Crystal record: Pd2Fe3 (R-3m)

Pd2Fe3 was built from Pd2Ni3 (R-3m; itself made from Ni by substitution) by replacing Ni by Fe.

PBE: plane-wave DFT (VASP), gave the structure
MACE-MPA-0: machine-learned potential, relaxed for itself

Computing times, on virtual CPUs of a shared server
Method | k-points | One run
PBE (VASP) | 15×15×15 | 2.8 min on 16 CPUs
MACE-MPA-0 | n/a | under 1 s on 1 CPU
One run is the wall time to compute the 5-atom cell from scratch, at fixed geometry with those k-points, plus any analysis of its bands, orbitals and charges, which differs between methods.

A machine-learned potential finds that this structure, once disturbed, distorts and gains at least 19 meV per atom. The density of states is a broadened average over interpolated bands, and can be 20% or more from the value at the Fermi level itself. Bulk Pd2Fe3 was computed with parallel spins. At its relaxed geometry under PBE, one antiparallel start ends about 175 meV per magnetic atom higher, and no other order was tried.

The crystal is trigonal (R-3m). Its primitive cell in fractional coordinates:
a, b, c = 2.742, 2.742, 10.602 Å; α, β, γ = 90°, 97.43°, 120°
Fe 0.3923 0.6962 0.0885
Fe 0.6077 0.3038 0.9115
Fe 0 0.5 0.5
Pd 0.8041 0.902 0.7061
Pd 0.1959 0.098 0.2939

Property | PBE | MACE-MPA-0
Formation energy (eV/atom) | 0.053 | 0.050
Spin moment per atom (μB) | 1.82 | n/a
Volume per atom (Å³) | 13.65 | 13.78
Bulk modulus (GPa) | n/a | 149
Density of states at E_F (states/eV per atom) | 1.01 | n/a

It has no band gap in PBE, and the states at the Fermi level are mainly Fe d and Pd d.

At 0 K, MACE-MPA-0 finds no imaginary vibration in a supercell of 80 atoms. In PBE it is unstable against its elements.